Relaxed structures: KAgGa2S4

In KAgGa2S4, a fraction x of the Ga atoms was replaced by Al. Every composition used one cell of 8 atoms with 2 of these sites, and the atoms and the lattice relaxed.

KAgGa2S4 (I-42m), relaxed in LDA (GPAW):
{"group": "I-42m", "cell": {"a": 5.263, "c": 13.076}, "sites": [["Ag", "2b", 0, 0, 0.5], ["Ga", "4d", 0, 0.5, 0.25], ["K", "2a", 0, 0, 0], ["S", "8i", 0.2243, 0.2243, 0.3521]]}

KAgGa2S4 (I-42m), relaxed in HSE06 (our DFT code):
{"group": "I-42m", "cell": {"a": 5.338, "c": 13.509}, "sites": [["Ag", "2b", 0, 0, 0.5], ["Ga", "4d", 0, 0.5, 0.25], ["K", "2a", 0, 0, 0], ["S", "8i", 0.2284, 0.2284, 0.3479]]}

KAgAlGaS4 (I-4), relaxed in PBEsol (our DFT code):
{"group": "I-4", "cell": {"a": 5.288, "c": 13.225}, "sites": [["Ag", "2b", 0, 0, 0.5], ["Al", "2c", 0, 0.5, 0.25], ["Ga", "2d", 0, 0.5, 0.75], ["K", "2a", 0, 0, 0], ["S", "8g", 0.2229, 0.2272, 0.3495]]}

KAgAlGaS4 (I-4), relaxed in LDA (GPAW):
{"group": "I-4", "cell": {"a": 5.243, "c": 13.04}, "sites": [["Ag", "2b", 0, 0, 0.5], ["Al", "2c", 0, 0.5, 0.25], ["Ga", "2d", 0, 0.5, 0.75], ["K", "2a", 0, 0, 0], ["S", "8g", 0.2212, 0.2276, 0.351]]}

KAgAlGaS4 (I-4), relaxed in HSE06 (our DFT code):
{"group": "I-4", "cell": {"a": 5.32, "c": 13.48}, "sites": [["Ag", "2b", 0, 0, 0.5], ["Al", "2c", 0, 0.5, 0.25], ["Ga", "2d", 0, 0.5, 0.75], ["K", "2a", 0, 0, 0], ["S", "8g", 0.226, 0.2312, 0.347]]}

KAgAl2S4 (I-42m), relaxed in PBEsol (our DFT code):
{"group": "I-42m", "cell": {"a": 5.281, "c": 13.185}, "sites": [["Ag", "2b", 0, 0, 0.5], ["Al", "4d", 0, 0.5, 0.25], ["K", "2a", 0, 0, 0], ["S", "8i", 0.2252, 0.2252, 0.3486]]}

KAgAl2S4 (I-42m), relaxed in LDA (GPAW):
{"group": "I-42m", "cell": {"a": 5.23, "c": 12.991}, "sites": [["Ag", "2b", 0, 0, 0.5], ["Al", "4d", 0, 0.5, 0.25], ["K", "2a", 0, 0, 0], ["S", "8i", 0.2248, 0.2248, 0.3497]]}

KAgAl2S4 (I-42m), relaxed in HSE06 (our DFT code):
{"group": "I-42m", "cell": {"a": 5.305, "c": 13.439}, "sites": [["Ag", "2b", 0, 0, 0.5], ["Al", "4d", 0, 0.5, 0.25], ["K", "2a", 0, 0, 0], ["S", "8i", 0.2288, 0.2288, 0.346]]}
